Orthorhombic NaLa4AuO8 from first principles

This crystal was modelled from LiLa4AuO8 (Cmmm) by replacing Li by Na.

VASP relaxed the cell in PBEsol, with PBE PAW potentials (O, Na_pv, La, Au), a 520 eV cutoff, Gaussian smearing of 0.1 eV. That geometry also served for the hybrid PBE0@PBE (GPAW). A copy was also relaxed with the machine-learned potential MACE-MPA-0.

Computing times, on virtual CPUs of a shared server
Method | k-points | One run
PBEsol (VASP) | 6×6×6 | not given
PBE0@PBE (GPAW) | 3×3×3 | 7.1 min on 6 CPUs
MACE-MPA-0 | n/a | under 1 s on 1 CPU
One run is the wall time to compute the 14-atom cell from scratch, at fixed geometry with those k-points, plus any analysis of its bands, orbitals and charges, which differs between methods.

A machine-learned potential finds that this structure, once disturbed, distorts and gains at least 11 meV per atom. The PBE0@PBE k-mesh misses a band edge, which was reached by a step of 0.47 eV along the PBEsol bands.

The crystal is orthorhombic, Cmmm (No. 65), with a = 5.820 Å, b = 12.212 Å, c = 5.821 Å. Its sites are Na 2b (0, 1/2, 0); O 8m (1/4, 1/4, 0.248), 8o (0.241, 0, 0.260); La 4j (0, 0.3492, 1/2), 4i (0, 0.1495, 0); Au 2d (0, 0, 1/2). Na has 4 O at 2.14 Å; La has 8 O at 2.39 to 2.76 Å; Au has 4 O at 1.98 Å.

Property | Method and value
Band gap (eV) | PBEsol gives 2.07, PBE0@PBE gives 4.55
Formation energy (eV/atom) | PBEsol gives −2.803, MACE-MPA-0 gives −2.855
Volume per atom (Å³) | PBEsol gives 14.78, MACE-MPA-0 gives 15.51
Harmonic-mean electron mass (m_e) | PBEsol gives 0.792
Harmonic-mean hole mass (m_e) | PBEsol gives 3.12

In PBEsol the gap is direct; the valence edge is mainly O p and Au d; the conduction edge is mainly Au d and O p.

At 0 K, MACE-MPA-0 finds it unstable, with imaginary vibration at the zone centre (down to 103i cm⁻¹).